Relaxed structures: MgPb2I6

In MgPb2I6, every Mg atom was replaced by Ca, Co, Zn or Cd. Each began in the structure of MgPb2I6, and the atoms and the lattice relaxed within its symmetry.

MgPb2I6 (C2/m), relaxed in r2SCAN+rVV10 (our DFT code):
{"group": "C2/m", "cell": {"a": 16.191, "b": 4.391, "c": 10.474, "beta": 103.44}, "sites": [["I", "4i", 0.0181, 0, 0.2852], ["I", "4i", 0.1277, 0.5, 0.0163], ["I", "4i", 0.1851, 0.5, 0.6453], ["Mg", "2a", 0, 0, 0], ["Pb", "4i", 0.167, 0.5, 0.3294]]}

MgPb2I6 (C2/m), relaxed in LDA (VASP):
{"group": "C2/m", "cell": {"a": 15.751, "b": 4.305, "c": 10.227, "beta": 102.71}, "sites": [["I", "4i", 0.0148, 0, 0.2871], ["I", "4i", 0.129, 0.5, 0.0152], ["I", "4i", 0.1842, 0.5, 0.6487], ["Mg", "2a", 0, 0, 0], ["Pb", "4i", 0.1659, 0.5, 0.3306]]}

CaPb2I6 (C2/m), relaxed in rVV10 (our DFT code):
{"group": "C2/m", "cell": {"a": 16.01, "b": 4.564, "c": 10.558, "beta": 101.28}, "sites": [["Ca", "2a", 0, 0, 0], ["I", "4i", 0.0174, 0, 0.3035], ["I", "4i", 0.1391, 0.5, 0.0176], ["I", "4i", 0.1853, 0.5, 0.6474], ["Pb", "4i", 0.1663, 0.5, 0.3322]]}

CaPb2I6 (C2/m), relaxed in LDA (VASP):
{"group": "C2/m", "cell": {"a": 15.628, "b": 4.433, "c": 10.306, "beta": 101.65}, "sites": [["Ca", "2a", 0, 0, 0], ["I", "4i", 0.0169, 0, 0.303], ["I", "4i", 0.1392, 0.5, 0.0195], ["I", "4i", 0.1866, 0.5, 0.6476], ["Pb", "4i", 0.1655, 0.5, 0.3328]]}

CoPb2I6 (C2/m), spin-polarized, relaxed in rVV10 (our DFT code):
{"group": "C2/m", "cell": {"a": 15.625, "b": 4.406, "c": 10.606, "beta": 103.7}, "sites": [["Co", "2a", 0, 0, 0], ["I", "4i", 0.0202, 0, 0.2684], ["I", "4i", 0.1263, 0.5, 0.0081], ["I", "4i", 0.1655, 0.5, 0.6274], ["Pb", "4i", 0.1767, 0.5, 0.3202]]}

CoPb2I6 (C2/m), spin-polarized, relaxed in LDA (VASP):
{"group": "C2/m", "cell": {"a": 16.145, "b": 4.109, "c": 9.879, "beta": 101.87}, "sites": [["Co", "2a", 0, 0, 0], ["I", "4i", 0.009, 0, 0.2818], ["I", "4i", 0.1114, 0.5, 0.0167], ["I", "4i", 0.1934, 0.5, 0.6714], ["Pb", "4i", 0.1587, 0.5, 0.3396]]}

ZnPb2I6 (C2/m), unstable to distortion according to a learned potential, relaxed in rVV10 (our DFT code):
{"group": "C2/m", "cell": {"a": 15.566, "b": 4.459, "c": 10.716, "beta": 104.36}, "sites": [["I", "4i", 0.0217, 0, 0.2675], ["I", "4i", 0.1346, 0.5, 0.0109], ["I", "4i", 0.1631, 0.5, 0.6221], ["Pb", "4i", 0.1801, 0.5, 0.3189], ["Zn", "2a", 0, 0, 0]]}

ZnPb2I6 (C2/m), unstable to distortion according to a learned potential, relaxed in LDA (VASP):
{"group": "C2/m", "cell": {"a": 15.651, "b": 4.255, "c": 10.309, "beta": 103.72}, "sites": [["I", "4i", 0.0163, 0, 0.2728], ["I", "4i", 0.1268, 0.5, 0.014], ["I", "4i", 0.1764, 0.5, 0.6401], ["Pb", "4i", 0.1705, 0.5, 0.3262], ["Zn", "2a", 0, 0, 0]]}

CdPb2I6 (C2/m), relaxed in rVV10 (our DFT code):
{"group": "C2/m", "cell": {"a": 16.037, "b": 4.489, "c": 10.505, "beta": 102.15}, "sites": [["Cd", "2a", 0, 0, 0], ["I", "4i", 0.0154, 0, 0.296], ["I", "4i", 0.1344, 0.5, 0.0153], ["I", "4i", 0.1844, 0.5, 0.6483], ["Pb", "4i", 0.1659, 0.5, 0.3312]]}

CdPb2I6 (C2/m), relaxed in LDA (VASP):
{"group": "C2/m", "cell": {"a": 15.695, "b": 4.343, "c": 10.24, "beta": 102.61}, "sites": [["Cd", "2a", 0, 0, 0], ["I", "4i", 0.0144, 0, 0.2939], ["I", "4i", 0.1324, 0.5, 0.0168], ["I", "4i", 0.1859, 0.5, 0.6496], ["Pb", "4i", 0.1649, 0.5, 0.3324]]}

CdPb2I6 (C2/m), held on the lattice of MgPb2I6, relaxed in r2SCAN+rVV10 (our DFT code):
{"group": "C2/m", "cell": {"a": 16.197, "b": 4.39, "c": 10.47, "beta": 103.43}, "sites": [["Cd", "2a", 0, 0, 0], ["I", "4i", 0.0171, 0, 0.2929], ["I", "4i", 0.1315, 0.5, 0.018], ["I", "4i", 0.187, 0.5, 0.6473], ["Pb", "4i", 0.1654, 0.5, 0.3316]]}

CdPb2I6 (C2/m), held on the lattice of MgPb2I6, relaxed in rVV10 (our DFT code):
{"group": "C2/m", "cell": {"a": 16.076, "b": 4.44, "c": 10.49, "beta": 102.32}, "sites": [["Cd", "2a", 0, 0, 0], ["I", "4i", 0.0151, 0, 0.2968], ["I", "4i", 0.1346, 0.5, 0.0152], ["I", "4i", 0.1839, 0.5, 0.6486], ["Pb", "4i", 0.1659, 0.5, 0.3317]]}

CdPb2I6 (C2/m), held on the lattice of MgPb2I6, relaxed in LDA (VASP):
{"group": "C2/m", "cell": {"a": 15.75, "b": 4.306, "c": 10.229, "beta": 102.67}, "sites": [["Cd", "2a", 0, 0, 0], ["I", "4i", 0.0136, 0, 0.2946], ["I", "4i", 0.1325, 0.5, 0.0174], ["I", "4i", 0.1864, 0.5, 0.651], ["Pb", "4i", 0.1642, 0.5, 0.3333]]}
